Relaxed structures: Pd

In pure Pd, one Pd atom in 27 was replaced by Cu, Ru or Pt. All runs used one cell of 27 atoms, in which the atoms and the lattice relaxed.

Ru substituting for Pd in Pd (Fm-3m), 1 in 27, relaxed in PBEsol (Quantum ESPRESSO):
{"group": "Fm-3m", "cell": {"a": 11.618}, "sites": [["Pd", "24e", 0, 0, 0.3336], ["Pd", "32f", 0.1666, 0.1666, 0.3334], ["Pd", "48h", 0, 0.1653, 0.1653], ["Ru", "4a", 0, 0, 0]]}
